Relaxed structures from a DFT study of interstitial W in Y2O3 (Ia-3)

They can include metastable forms and reference structures, such as a clean host or a free molecule. Learned potentials proposed many of the starting structures, and made any amorphous part.

A periodic cell (O48WY32, charge +4, atomic moments summing to 1.9 μB), relaxed in r2SCAN:
81
Lattice="0 0 -10.6087 0 10.6087 0 10.6087 0 0" pbc="T T T"
O 3.813 1.388 -9.588
O 6.771 3.938 -9.638
O 1.535 6.668 -9.546
O 8.782 9.175 -9.35
O 4.192 9.113 -9.273
O 9.546 1.506 -9.234
O 1.066 3.796 -9.224
O 3.945 4.298 -9.153
O 6.571 7.049 -9.185
O 1.343 9.62 -9.151
O 6.652 1.103 -9.117
O 9.199 6.555 -8.897
Y 5.252 2.667 -8.324
Y 0.289 7.951 -8.247
Y 2.981 0.049 -7.987
Y 7.691 5.02 -7.997
W 7.966 7.95 -7.963
Y 8.242 0.272 -7.928
Y 2.343 5.244 -7.941
Y 5.033 7.951 -7.68
Y 0.072 2.626 -7.603
O 6.732 9.346 -7.031
O 1.379 0.995 -6.774
O 9.28 4.189 -6.809
O 3.981 6.281 -6.776
O 4.257 1.496 -6.703
O 6.387 3.786 -6.693
O 1.133 6.789 -6.655
O 9.359 8.854 -6.741
O 7.153 6.726 -6.576
O 3.786 9.233 -6.381
O 9.161 1.355 -6.288
O 1.511 3.905 -6.339
Y 5.25 0.022 -5.304
Y 2.655 2.294 -5.301
Y 7.989 2.979 -5.263
Y 5.305 5.226 -5.278
Y 0.029 5.283 -5.293
Y 0.038 0.004 -5.25
Y 2.69 7.591 -5.249
Y 7.949 8.256 -5.03
O 6.778 1.364 -4.315
O 3.848 3.917 -4.29
O 1.512 9.211 -4.259
O 9.124 6.648 -4.2
O 1.032 1.462 -3.93
O 9.591 3.804 -3.918
O 4.322 6.76 -3.942
O 6.291 9.146 -3.949
O 3.933 1.018 -3.84
O 6.707 4.242 -3.812
O 1.409 6.328 -3.816
O 9.247 9.541 -3.79
Y 5.306 2.638 -3.009
Y 0.062 7.926 -2.991
Y 2.31 0.002 -2.654
Y 7.604 0.053 -2.676
Y 3.014 5.29 -2.664
Y 8.328 5.239 -2.642
Y 0.017 2.654 -2.309
Y 5.261 7.973 -2.326
O 9.225 1.05 -1.506
O 1.39 4.275 -1.479
O 6.686 6.359 -1.527
O 3.915 9.573 -1.503
O 6.341 1.488 -1.401
O 4.291 3.829 -1.389
O 9.64 6.754 -1.369
O 1.002 9.14 -1.376
O 3.811 6.69 -1.059
O 6.807 9.253 -1.118
O 1.475 1.375 -1.027
O 9.153 3.927 -1.002
Y 7.983 7.646 -0.287
Y 7.942 2.313 -0.055
Y 5.285 5.287 -0.07
Y 2.634 8.31 -0.068
Y 5.295 0.01 -0.025
Y 0.018 0.065 -0.039
Y 2.669 2.999 -0.018
Y 0.072 5.271 -0.014

A periodic cell (O48WY32, charge +2, atomic moments summing to 1.8 μB), relaxed in r2SCAN:
81
Lattice="0 0 -10.6087 0 10.6087 0 10.6087 0 0" pbc="T T T"
Y 0.023 5.305 -10.6
O 3.809 1.392 -9.579
O 6.768 3.919 -9.611
O 1.525 6.683 -9.55
O 9.046 9.203 -9.397
O 4.222 9.109 -9.258
O 9.555 1.532 -9.24
O 1.045 3.814 -9.218
O 6.491 6.875 -9.175
O 1.398 9.615 -9.158
O 6.661 1.082 -9.123
O 3.929 4.292 -9.125
O 9.199 6.51 -8.996
Y 5.266 2.659 -8.316
Y 0.219 7.988 -8.272
Y 2.993 0.038 -7.975
Y 7.628 5.107 -7.967
W 7.956 7.955 -7.956
Y 8.284 0.195 -7.945
Y 2.31 5.264 -7.936
Y 0.037 2.643 -7.597
Y 5.084 7.922 -7.64
O 6.713 9.4 -6.916
O 1.374 1.01 -6.787
O 9.251 4.22 -6.789
O 3.905 6.296 -6.754
O 4.259 1.488 -6.694
O 6.357 3.77 -6.672
O 1.082 6.802 -6.654
O 9.421 9.036 -6.737
O 6.866 6.708 -6.516
O 3.778 9.227 -6.362
O 9.145 1.384 -6.301
O 1.494 3.91 -6.333
Y 2.651 2.292 -5.298
Y 7.973 2.987 -5.263
Y 0.005 5.295 -5.291
Y 5.314 5.276 -5.298
Y 0 10.596 -5.281
Y 5.281 10.606 -5.312
Y 2.656 7.595 -5.25
Y 7.941 8.262 -5.154
O 6.779 1.368 -4.297
O 3.829 3.923 -4.278
O 1.487 9.219 -4.258
O 9.113 6.654 -4.227
O 1.023 1.472 -3.927
O 9.578 3.808 -3.907
O 4.293 6.779 -3.928
O 6.306 9.141 -3.928
O 3.927 1.019 -3.836
O 6.692 4.257 -3.808
O 1.389 6.334 -3.801
O 9.233 9.552 -3.789
Y 5.298 2.648 -3.01
Y 0.023 7.94 -2.987
Y 2.293 0.005 -2.653
Y 7.599 0.03 -2.668
Y 3.011 5.297 -2.649
Y 8.313 5.271 -2.636
Y 0.005 2.654 -2.293
Y 5.281 7.97 -2.316
O 9.22 1.045 -1.494
O 1.377 4.283 -1.468
O 6.68 6.359 -1.514
O 3.915 9.576 -1.502
O 6.335 1.494 -1.397
O 4.281 3.83 -1.376
O 9.606 6.77 -1.375
O 1.01 9.132 -1.376
O 6.8 9.256 -1.076
O 1.474 1.379 -1.025
O 9.133 3.934 -1.007
O 3.817 6.692 -1.045
Y 7.971 7.649 -0.149
Y 2.647 8.315 -0.053
Y 5.298 0.008 -0.012
Y 10.598 0.026 -0.005
Y 7.939 2.315 -0.04
Y 2.654 3.01 -0.005
Y 5.303 5.314 -0.022

A periodic cell (O48WY32), relaxed in r2SCAN:
81
Lattice="0 0 -10.6087 0 10.6087 0 10.6087 0 0" pbc="T T T"
Y 5.324 5.318 -10.604
Y 10.605 5.324 -10.595
Y 5.313 10.598 -10.599
Y 10.594 10.603 -10.588
O 3.808 1.393 -9.575
O 6.778 3.906 -9.599
O 1.524 6.667 -9.56
O 9.136 9.194 -9.46
O 4.212 9.125 -9.261
O 9.559 1.522 -9.245
O 1.04 3.811 -9.224
O 6.453 6.775 -9.194
O 6.651 1.09 -9.126
O 3.926 4.28 -9.124
O 9.194 6.451 -9.137
O 1.397 9.6 -9.133
Y 5.28 2.666 -8.31
Y 0.107 7.942 -8.26
Y 2.991 0.024 -7.971
Y 8.258 0.106 -7.968
W 7.959 7.955 -7.952
Y 7.654 5.194 -7.943
Y 2.313 5.278 -7.941
Y 5.195 7.969 -7.653
Y 0.023 2.636 -7.602
O 1.378 1.023 -6.788
O 9.262 4.212 -6.785
O 3.906 6.311 -6.779
O 6.717 9.46 -6.775
O 4.264 1.492 -6.688
O 6.352 3.779 -6.667
O 1.091 6.786 -6.651
O 9.463 9.138 -6.716
O 6.775 6.715 -6.451
O 3.779 9.244 -6.351
O 9.134 1.397 -6.313
O 1.495 3.909 -6.338
Y 2.655 2.292 -5.298
Y 7.971 2.989 -5.278
Y 5.317 5.307 -5.324
Y 10.6 5.312 -5.312
Y 2.667 7.601 -5.279
Y 5.307 10.587 -5.317
Y 10.589 10.596 -5.308
Y 7.97 8.258 -5.198
O 6.786 1.377 -4.282
O 3.82 3.925 -4.273
O 1.491 9.223 -4.265
O 9.127 6.651 -4.211
O 1.031 1.483 -3.925
O 9.575 3.807 -3.91
O 4.281 6.787 -3.926
O 6.314 9.132 -3.907
O 3.926 1.029 -3.82
O 6.689 4.263 -3.812
O 1.394 6.336 -3.808
O 9.245 9.559 -3.781
Y 5.299 2.654 -3.01
Y 0.026 7.94 -2.989
Y 2.293 0.003 -2.655
Y 7.602 0.023 -2.668
Y 3.011 5.299 -2.649
Y 8.31 5.279 -2.635
Y 0.004 2.648 -2.293
Y 5.278 7.971 -2.314
O 9.223 1.038 -1.492
O 1.378 4.273 -1.484
O 6.667 6.351 -1.524
O 3.91 9.574 -1.495
O 6.337 1.495 -1.393
O 4.274 3.82 -1.378
O 9.598 6.778 -1.397
O 1.022 9.124 -1.377
O 6.785 9.261 -1.093
O 1.482 1.377 -1.03
O 9.126 3.925 -1.022
O 3.812 6.688 -1.038
Y 7.942 7.653 -0.108
Y 7.94 2.313 -0.025
Y 2.649 3.009 -0.005
Y 2.637 8.31 -0.023

A periodic cell (O48WY32, charge +6), relaxed in r2SCAN:
81
Lattice="0 0 -10.6087 0 10.6087 0 10.6087 0 0" pbc="T T T"
O 3.803 1.402 -9.577
O 6.775 3.977 -9.642
O 1.504 6.677 -9.519
O 4.15 9.122 -9.29
O 8.694 9.148 -9.277
O 9.518 1.505 -9.235
O 1.056 3.791 -9.219
O 3.936 4.318 -9.161
O 6.624 1.153 -9.122
O 6.64 7.22 -9.146
O 1.324 9.643 -9.137
O 9.146 6.637 -8.695
Y 5.218 2.692 -8.314
Y 0.376 7.968 -8.197
Y 2.969 0.076 -7.983
Y 7.716 4.92 -7.967
W 7.96 7.961 -7.951
Y 8.198 0.372 -7.945
Y 2.333 5.225 -7.928
Y 4.921 7.945 -7.713
Y 0.085 2.609 -7.599
O 6.761 9.274 -7.216
O 1.367 0.984 -6.752
O 9.29 4.149 -6.788
O 3.979 6.267 -6.774
O 9.28 8.692 -6.759
O 4.248 1.51 -6.693
O 6.393 3.795 -6.677
O 1.155 6.79 -6.624
O 7.218 6.762 -6.638
O 3.797 9.235 -6.391
O 9.136 1.326 -6.271
O 1.499 3.9 -6.335
Y 5.202 0.046 -5.266
Y 2.643 2.306 -5.291
Y 5.268 5.2 -5.255
Y 0.036 5.27 -5.269
Y 0.046 0.036 -5.204
Y 7.985 2.97 -5.224
Y 2.693 7.598 -5.218
Y 7.947 8.199 -4.926
O 6.75 1.366 -4.32
O 3.828 3.916 -4.276
O 1.508 9.218 -4.25
O 9.123 6.623 -4.147
O 6.269 9.136 -3.977
O 1.026 1.474 -3.918
O 9.579 3.805 -3.9
O 4.32 6.749 -3.937
O 3.917 1.027 -3.827
O 6.695 4.248 -3.792
O 1.404 6.334 -3.803
O 9.236 9.52 -3.796
Y 5.291 2.642 -2.998
Y 0.079 7.928 -2.97
Y 7.599 0.084 -2.693
Y 2.999 5.291 -2.66
Y 2.306 0.011 -2.644
Y 8.314 5.218 -2.61
Y 0.012 2.659 -2.308
Y 5.224 7.983 -2.333
O 9.218 1.055 -1.51
O 1.387 4.275 -1.477
O 6.677 6.392 -1.505
O 3.9 9.577 -1.499
O 6.334 1.498 -1.404
O 4.277 3.826 -1.387
O 0.984 9.161 -1.367
O 9.645 6.775 -1.325
O 6.787 9.289 -1.155
O 3.794 6.693 -1.053
O 1.475 1.386 -1.028
O 9.162 3.936 -0.984
Y 7.968 7.716 -0.382
Y 7.927 2.332 -0.079
Y 5.255 5.265 -0.101
Y 2.609 8.313 -0.085
Y 5.267 0.036 -0.035
Y 0.036 0.101 -0.048
Y 2.661 2.995 -0.014
Y 0.102 5.254 -0.037

A periodic cell (O48WY32, charge +1, atomic moments summing to 0.8 μB), relaxed in r2SCAN:
81
Lattice="0 0 -10.6087 0 10.6087 0 10.6087 0 0" pbc="T T T"
Y 10.59 0.01 -10.6
Y 0.012 5.311 -10.591
O 3.805 1.393 -9.577
O 6.765 3.91 -9.608
O 1.528 6.675 -9.558
O 9.071 9.204 -9.436
O 4.228 9.119 -9.256
O 9.557 1.528 -9.236
O 1.045 3.812 -9.219
O 6.475 6.841 -9.205
O 6.656 1.072 -9.121
O 3.929 4.286 -9.125
O 9.204 6.475 -9.071
O 1.392 9.609 -9.148
Y 5.273 2.659 -8.314
Y 0.147 7.972 -8.273
Y 2.991 0.026 -7.972
Y 7.639 5.157 -7.973
W 7.956 7.955 -7.956
Y 8.274 0.145 -7.938
Y 2.313 5.276 -7.94
Y 0.031 2.643 -7.598
Y 5.156 7.938 -7.638
O 1.375 1.016 -6.786
O 9.256 4.23 -6.791
O 3.911 6.302 -6.763
O 6.708 9.435 -6.841
O 4.259 1.489 -6.693
O 6.355 3.775 -6.676
O 1.075 6.792 -6.656
O 9.437 9.07 -6.707
O 6.841 6.707 -6.476
O 3.775 9.236 -6.354
O 9.147 1.392 -6.304
O 1.498 3.909 -6.335
Y 2.653 2.29 -5.297
Y 7.972 2.991 -5.277
Y 0.007 5.296 -5.296
Y 5.323 5.291 -5.311
Y 2.661 7.598 -5.271
Y 5.292 10.599 -5.321
Y 10.6 10.591 -5.293
Y 7.939 8.272 -5.156
O 6.785 1.375 -4.289
O 3.828 3.925 -4.279
O 1.489 9.219 -4.259
O 9.121 6.655 -4.228
O 1.025 1.474 -3.926
O 9.578 3.805 -3.909
O 4.289 6.785 -3.928
O 6.304 9.147 -3.911
O 3.926 1.024 -3.827
O 6.694 4.258 -3.813
O 1.395 6.334 -3.805
O 9.237 9.557 -3.775
Y 5.298 2.653 -3.013
Y 0.027 7.939 -2.991
Y 2.29 0.005 -2.653
Y 7.598 0.03 -2.661
Y 3.014 5.297 -2.65
Y 8.314 5.271 -2.643
Y 0.005 2.649 -2.29
Y 5.277 7.971 -2.312
O 9.218 1.044 -1.49
O 1.378 4.278 -1.476
O 6.676 6.353 -1.528
O 3.909 9.577 -1.498
O 6.334 1.497 -1.394
O 4.279 3.827 -1.377
O 9.608 6.764 -1.392
O 1.015 9.126 -1.375
O 6.791 9.255 -1.075
O 1.475 1.377 -1.024
O 9.127 3.927 -1.015
O 3.814 6.692 -1.043
Y 7.972 7.639 -0.147
Y 5.296 0.006 -0.007
Y 7.939 2.311 -0.027
Y 2.651 3.012 -0.006
Y 5.312 5.32 -0.011
Y 2.643 8.313 -0.032

A periodic cell (O48WY32, charge +3, atomic moments summing to 2.8 μB), relaxed in r2SCAN:
81
Lattice="0 0 -10.6087 0 10.6087 0 10.6087 0 0" pbc="T T T"
O 3.817 1.386 -9.586
O 6.773 3.92 -9.622
O 1.528 6.675 -9.556
O 8.979 9.176 -9.382
O 4.226 9.104 -9.266
O 9.558 1.515 -9.239
O 1.058 3.805 -9.227
O 6.546 6.936 -9.188
O 1.387 9.611 -9.156
O 6.665 1.082 -9.118
O 3.942 4.295 -9.141
O 9.189 6.532 -8.979
Y 5.262 2.656 -8.323
Y 0.242 7.972 -8.276
Y 2.998 0.034 -7.983
Y 7.654 5.065 -7.984
W 7.965 7.95 -7.963
Y 8.277 0.228 -7.941
Y 2.325 5.258 -7.944
Y 5.079 7.93 -7.651
Y 0.062 2.636 -7.604
O 6.742 9.37 -6.947
O 1.382 0.998 -6.786
O 9.268 4.21 -6.809
O 3.936 6.29 -6.771
O 4.265 1.487 -6.7
O 6.374 3.778 -6.688
O 1.096 6.797 -6.661
O 9.384 8.965 -6.739
O 6.951 6.726 -6.544
O 3.793 9.226 -6.37
O 9.16 1.373 -6.304
O 1.507 3.906 -6.341
Y 5.273 0.006 -5.312
Y 2.659 2.291 -5.304
Y 7.985 2.982 -5.27
Y 0.021 5.287 -5.299
Y 5.314 5.259 -5.298
Y 2.673 7.59 -5.26
Y 0.022 10.601 -5.273
Y 7.945 8.262 -5.077
O 6.787 1.365 -4.307
O 3.845 3.92 -4.289
O 1.502 9.213 -4.263
O 9.121 6.649 -4.222
O 1.032 1.462 -3.934
O 9.588 3.801 -3.918
O 4.31 6.772 -3.94
O 6.306 9.143 -3.933
O 3.935 1.016 -3.841
O 6.703 4.249 -3.818
O 1.403 6.328 -3.814
O 9.242 9.543 -3.79
Y 5.305 2.643 -3.014
Y 0.051 7.93 -2.994
Y 2.307 0.001 -2.656
Y 7.606 0.045 -2.669
Y 3.018 5.291 -2.662
Y 8.325 5.247 -2.649
Y 0.019 2.649 -2.305
Y 5.272 7.97 -2.324
O 9.23 1.043 -1.5
O 1.388 4.277 -1.477
O 6.69 6.358 -1.527
O 3.921 9.572 -1.503
O 6.344 1.491 -1.4
O 4.292 3.829 -1.385
O 9.625 6.757 -1.385
O 1.013 9.129 -1.379
O 3.821 6.688 -1.054
O 6.811 9.252 -1.097
O 1.48 1.372 -1.028
O 9.146 3.926 -1.011
Y 7.987 7.639 -0.241
Y 2.65 8.31 -0.058
Y 0.01 0.033 -0.02
Y 5.303 0.005 -0.019
Y 7.947 2.311 -0.048
Y 2.666 3.001 -0.015
Y 0.05 5.285 -0.006
Y 5.301 5.299 -0.046

A periodic cell (O48WY32, charge +5, atomic moments summing to 0.9 μB), relaxed in r2SCAN:
81
Lattice="0 0 -10.6087 0 10.6087 0 10.6087 0 0" pbc="T T T"
O 3.807 1.403 -9.576
O 6.786 3.996 -9.619
O 1.528 6.663 -9.547
O 4.174 9.123 -9.262
O 8.847 9.16 -9.316
O 9.523 1.516 -9.24
O 1.054 3.79 -9.217
O 3.938 4.316 -9.156
O 6.616 7.314 -9.161
O 6.631 1.142 -9.123
O 1.345 9.635 -9.146
O 9.167 6.599 -8.856
Y 5.235 2.696 -8.313
Y 0.339 7.948 -8.265
Y 2.974 0.068 -7.982
Y 8.201 0.306 -7.971
W 7.956 7.955 -7.956
Y 7.711 4.996 -7.941
Y 2.33 5.234 -7.93
Y 0.069 2.606 -7.6
Y 4.964 7.963 -7.647
O 6.745 9.311 -7.056
O 1.365 0.987 -6.756
O 9.281 4.16 -6.789
O 3.958 6.276 -6.765
O 9.296 8.595 -6.751
O 4.25 1.512 -6.695
O 6.389 3.786 -6.673
O 1.13 6.788 -6.65
O 7.065 6.751 -6.596
O 3.776 9.248 -6.364
O 9.126 1.306 -6.293
O 1.496 3.899 -6.336
Y 5.228 0.039 -5.28
Y 2.646 2.304 -5.293
Y 5.287 5.227 -5.269
Y 0.025 5.275 -5.284
Y 0.041 0.036 -5.209
Y 7.981 2.963 -5.239
Y 2.673 7.594 -5.233
Y 7.89 8.2 -4.96
O 6.758 1.37 -4.309
O 3.831 3.924 -4.282
O 9.104 6.626 -4.18
O 1.498 9.219 -4.25
O 1.024 1.47 -3.916
O 9.581 3.796 -3.909
O 4.317 6.767 -3.932
O 6.259 9.155 -3.934
O 3.918 1.026 -3.83
O 6.696 4.249 -3.799
O 1.396 6.333 -3.813
O 9.216 9.524 -3.817
Y 5.293 2.643 -3.005
Y 0.057 7.929 -2.992
Y 7.593 0.077 -2.679
Y 2.997 5.295 -2.663
Y 2.307 0.007 -2.64
Y 8.319 5.225 -2.624
Y 0.011 2.659 -2.299
Y 5.247 7.981 -2.311
O 9.216 1.053 -1.504
O 1.385 4.276 -1.473
O 6.697 6.386 -1.486
O 3.908 9.578 -1.49
O 6.331 1.506 -1.395
O 4.28 3.832 -1.388
O 9.653 6.755 -1.368
O 0.987 9.144 -1.371
O 3.805 6.692 -1.053
O 6.809 9.285 -1.122
O 1.472 1.378 -1.022
O 9.155 3.932 -0.994
Y 8.022 7.711 -0.343
Y 7.93 2.34 -0.064
Y 5.262 5.266 -0.095
Y 2.631 8.317 -0.069
Y 5.278 0.027 -0.02
Y 0.017 0.075 -0.034
Y 2.658 2.998 -0.011
Y 0.075 5.263 -0.023

A periodic cell (O48WY32, charge +6), relaxed in r2SCAN:
81
Lattice="0 0 -10.6087 0 10.6087 0 10.6087 0 0" pbc="T T T"
Y 2.728 2.998 -10.564
Y 5.41 5.239 -10.603
Y 7.891 7.686 -10.556
Y 0.017 0.1 -10.533
Y 2.912 8.518 -10.411
Y 10.181 4.862 -10.16
O 1.326 6.606 -9.944
O 3.847 1.418 -9.579
O 6.892 3.977 -9.618
O 9.161 9.278 -9.598
O 9.638 1.574 -9.274
O 6.306 6.828 -9.27
O 1.131 3.774 -9.154
O 1.453 9.552 -9.154
O 6.727 1.09 -9.129
O 3.99 4.3 -9.14
O 9.173 6.425 -9.074
O 4.432 9.247 -9.147
Y 5.357 2.662 -8.285
Y 10.59 8.018 -8.294
Y 8.304 0.039 -7.96
Y 3.069 0.072 -7.92
Y 2.394 5.256 -7.878
Y 7.574 5.347 -7.913
Y 0.058 2.616 -7.555
Y 5.359 7.993 -7.583
O 9.295 4.316 -6.877
O 1.429 1.052 -6.816
O 3.961 6.382 -6.795
O 6.724 9.599 -6.808
O 4.309 1.511 -6.701
O 6.409 3.83 -6.707
O 1.117 6.811 -6.704
O 9.601 9.135 -6.719
O 9.153 1.406 -6.387
O 6.836 6.72 -6.352
O 1.539 3.97 -6.286
O 3.838 9.251 -6.322
Y 0.027 0.061 -5.377
Y 5.4 5.312 -5.365
Y 10.552 5.304 -5.403
Y 7.944 8.356 -5.37
Y 5.362 0.043 -5.338
Y 2.701 2.279 -5.336
Y 7.982 2.988 -5.339
Y 2.737 7.695 -5.344
O 3.955 3.847 -4.414
O 6.832 1.405 -4.29
O 9.179 6.74 -4.24
O 1.454 9.223 -4.248
O 9.619 3.843 -3.969
O 1.092 1.491 -3.937
O 4.271 6.741 -3.92
O 6.344 9.122 -3.94
O 9.169 9.717 -3.931
O 3.961 1.022 -3.81
O 6.739 4.282 -3.825
O 1.394 6.447 -3.216
Y 10.437 8.199 -3.205
Y 5.392 2.621 -3.049
Y 3.233 5.112 -2.893
Y 2.403 0.039 -2.711
Y 7.601 0.04 -2.682
Y 8.314 5.271 -2.708
Y 10.573 2.572 -2.373
Y 5.359 8.025 -2.383
O 9.29 0.985 -1.516
O 6.721 6.404 -1.502
O 6.375 1.519 -1.41
O 4.261 3.854 -1.433
O 1.169 8.521 -1.372
O 3.938 9.56 -1.428
O 1.321 4.642 -1.304
W 1.278 6.564 -1.258
O 9.967 6.611 -1.295
O 1.523 1.405 -1.094
O 9.094 3.856 -1.113
O 3.241 6.677 -1.14
O 6.812 9.249 -1.073
Y 5.387 0.081 -0.005
Y 7.935 2.255 -0.036

A periodic cell (O96WY64, charge +4, atomic moments summing to 1.8 μB), relaxed in r2SCAN:
161
Lattice="-10.6087 -10.6087 0 -10.6087 0 -10.6087 0 -10.6087 -10.6087" pbc="T T T"
O -12.415 -12.062 -19.954
O -14.63 -14.124 -19.782
O -17.27 -16.913 -19.743
W -13.261 -13.261 -18.565
Y -12.993 -10.339 -18.537
Y -16.178 -13.233 -18.251
Y -10.576 -7.941 -18.207
O -14.482 -11.853 -17.549
O -17.256 -14.909 -17.397
O -9.251 -9.61 -17.387
O -16.97 -19.71 -17.302
O -14.845 -17.4 -17.299
O -11.892 -12.399 -17.348
O -14.106 -14.46 -17.176
O -19.72 -17.309 -16.955
O -12.084 -9.248 -16.903
Y -13.238 -18.256 -15.883
Y -15.938 -15.981 -15.878
Y -18.58 -13.621 -15.881
Y -7.954 -8.315 -15.913
Y -10.576 -10.584 -15.846
Y -13.301 -12.939 -15.607
O -14.431 -19.831 -14.879
O -17.387 -17.288 -14.899
O -9.129 -11.993 -14.872
O -14.435 -9.245 -14.906
O -12.123 -14.556 -14.813
O -16.906 -14.435 -14.552
O -11.648 -17.408 -14.536
O -14.938 -12.065 -14.507
O -9.591 -9.136 -14.538
O -11.64 -6.803 -14.526
O -14.531 -16.955 -14.431
O -19.816 -14.88 -14.43
O -9.235 -14.876 -14.416
O -11.99 -11.659 -14.404
O -6.691 -9.556 -14.424
Y -15.918 -18.576 -13.598
Y -10.58 -13.284 -13.566
Y -18.209 -15.914 -13.258
Y -8.293 -10.606 -13.252
Y -2.991 -10.585 -13.305
Y -12.893 -5.347 -13.296
Y -12.922 -15.938 -13.216
Y -13.629 -10.567 -13.225
Y -5.333 -13.239 -12.955
Y -10.604 -18.555 -12.923
Y -15.936 -13.258 -12.882
Y -10.607 -7.961 -12.904
O -11.99 -20.177 -12.091
O -9.221 -16.967 -12.098
O -14.539 -14.858 -12.112
O -17.314 -11.643 -12.092
O -6.678 -11.647 -12.106
O -11.997 -9.552 -12.111
O -9.232 -6.327 -12.09
O -11.645 -14.431 -11.97
O -20.224 -12.088 -11.969
O -9.57 -12.092 -11.993
O -14.881 -9.111 -11.996
O -4.265 -9.115 -11.985
O -6.355 -6.793 -11.999
O -11.583 -3.849 -12.014
O -17.426 -14.526 -11.662
O -14.428 -11.976 -11.655
O -3.79 -11.967 -11.708
O -9.118 -9.224 -11.664
O -12.09 -17.301 -11.642
O -6.784 -14.529 -11.649
O -12.087 -6.669 -11.616
Y -13.22 -2.975 -10.915
Y -10.584 -21.151 -10.643
Y -7.958 -18.208 -10.608
Y -15.908 -15.902 -10.609
Y -10.608 -15.908 -10.594
Y -13.257 -13.597 -10.598
Y -18.551 -12.902 -10.641
Y -7.996 -12.92 -10.632
Y -15.915 -10.608 -10.598
Y -10.62 -10.608 -10.603
Y -5.317 -10.596 -10.63
Y -13.261 -8.319 -10.623
Y -2.674 -8.267 -10.639
Y -7.948 -7.619 -10.62
Y -10.552 -5.338 -10.633
O -9.101 -14.538 -9.555
O -12.104 -11.98 -9.564
O -17.411 -9.214 -9.566
O -6.8 -9.232 -9.577
O -14.437 -6.666 -9.618
O -3.822 -6.672 -9.573
O -9.091 -3.941 -9.554
O -6.395 -12.105 -9.255
O -9.552 -17.422 -9.22
O -14.871 -14.417 -9.236
O -16.985 -12.098 -9.236
O -11.662 -9.102 -9.232
O -1.068 -9.123 -9.222
O -9.566 -6.794 -9.228
O -11.979 -14.869 -9.107
O -9.241 -11.643 -9.126
O -14.544 -9.542 -9.115
O -3.963 -9.519 -9.102
O -6.689 -6.344 -9.13
O -9.265 -1.005 -9.125
O -12.039 -4.061 -8.972
Y -10.612 -13.257 -8.292
Y -15.945 -7.973 -8.315
Y -5.334 -7.915 -8.297
Y -10.344 -2.681 -8.27
Y -8.312 -15.928 -7.958
Y -18.209 -10.595 -7.955
Y -12.924 -10.614 -7.953
Y -7.653 -10.567 -7.981
Y -13.529 -5.576 -7.984
Y -2.989 -5.3 -7.96
Y -8.26 -5.347 -7.932
Y -10.579 -8 -7.615
Y -5.301 -2.657 -7.621
O -14.542 -11.654 -6.806
O -9.223 -9.57 -6.783
O -11.95 -6.395 -6.81
O -1.369 -6.372 -6.797
O -6.672 -4.271 -6.786
O -9.536 -14.425 -6.677
O -11.65 -12.106 -6.676
O -6.347 -9.12 -6.684
O -4.25 -6.812 -6.681
O -9.518 -3.809 -6.658
O -6.822 -11.973 -6.359
O -6.812 -1.376 -6.357
O -12.091 -9.242 -6.339
O -9.113 -6.682 -6.335
O -3.809 -3.934 -6.349
Y -10.606 -15.914 -5.314
Y -13.264 -12.926 -5.314
Y -15.914 -10.615 -5.319
Y -10.614 -10.621 -5.304
Y -5.361 -10.576 -5.28
Y -7.965 -8.295 -5.293
Y -2.652 -7.595 -5.289
Y -10.595 -5.318 -5.283
Y -5.292 -5.306 -5.31
Y -7.917 -2.994 -5.28
O -9.096 -11.996 -4.251
O -1.485 -3.938 -4.258
O -6.794 -6.69 -4.249
O -9.558 -9.121 -3.914
O -6.343 -3.822 -3.919
O -4.268 -1.483 -3.942
O -11.983 -11.665 -3.8
O -6.681 -9.587 -3.823
O -3.916 -6.362 -3.802
Y -10.585 -13.265 -3.031
Y -5.306 -7.953 -3.008
Y -8.313 -10.609 -2.654
Y -7.62 -5.309 -2.66
O -3.923 -4.255 -1.509
O -6.322 -6.778 -1.374
O -9.134 -9.235 -1.014
Y -5.337 -5.33 -0.067
